Relaxed structures: TaMoSe4

One point defect at a time was put into TaMoSe4: Se vacancy (next to 3 Ta); Mo-on-Se antisite (next to 3 Ta); Mo vacancy. The perfect cell has 24 atoms. Its lattice was held, and the atoms relaxed.

A neutral Se vacancy (next to 3 Ta) in TaMoSe4 (P-6m2), 24-atom cell, relaxed in rev-vdW-DF2 (VASP):
{"group": "P3m1", "cell": {"a": 6.754, "c": 12.928}, "sites": [["Mo", "1a", 0, 0, 0], ["Mo", "3d", 0.0001, 0.5001, 0.0004], ["Se", "1a", 0, 0, 0.3972], ["Se", "1c", "2/3", "1/3", 0.1276], ["Se", "1c", "2/3", "1/3", 0.8728], ["Se", "3d", 0.1662, 0.3323, 0.1279], ["Se", "3d", 0.1666, 0.3332, 0.8725], ["Se", "3d", 0.501, 0.0021, 0.36], ["Se", "3d", 0.5024, 0.0048, 0.6333], ["Ta", "1c", "2/3", "1/3", 0.4967], ["Ta", "3d", 0.1859, 0.3718, 0.4962]]}

A neutral Mo-on-Se antisite (next to 3 Ta) in TaMoSe4 (P-6m2), 24-atom cell, relaxed in rev-vdW-DF2 (VASP):
24
Lattice="6.7545 0 0 -3.3772 5.8495 0 0 0 12.9282" pbc="T T T"
Mo -0.029 1.879 0.016
Se 1.672 0.904 1.648
Se 5.027 0.907 1.65
Se -0.025 3.845 1.644
Se 3.35 3.839 1.646
Se -0.053 1.974 4.636
Se -1.79 4.896 4.719
Se 1.666 4.982 4.829
Se 3.37 1.964 4.87
Ta 1.535 1 6.449
Ta -0.077 3.88 6.379
Ta 3.326 3.951 6.482
Ta 5.217 1.126 6.59
Se -1.726 4.862 8.187
Se 3.248 2.003 8.263
Se 1.642 4.894 8.251
Mo 0.5 2.408 8.35
Se 1.648 0.92 11.276
Se 5.049 0.923 11.267
Se -0.017 3.804 11.27
Se 3.35 3.839 11.266
Mo 3.351 1.891 12.917
Mo -1.717 4.807 12.913
Mo 1.666 4.813 12.914
